Relaxed structures: SnO

In a sheet of SnO, every Sn atom was replaced by Cu, Ge or Pb. Each began in the structure of SnO, and the atoms and the in-plane lattice relaxed within its symmetry.

A sheet of GeO, unstable to distortion according to a learned potential, relaxed in PBE (Quantum ESPRESSO):
4
Lattice="3.6242 0 0 0 3.6242 0 0 0 15.1776" pbc="T T F"
Ge 2.718 2.718 6.532
O 2.718 0.906 7.589
O 0.906 2.718 7.589
Ge 0.906 0.906 8.646

A sheet of PbO, held on the lattice of SnO, relaxed in PBE (Quantum ESPRESSO):
4
Lattice="3.8416 0 0 0 3.8416 0 0 0 15.324" pbc="T T F"
Pb 2.881 2.881 6.394
O 2.881 0.96 7.662
O 0.96 2.881 7.662
Pb 0.96 0.96 8.93
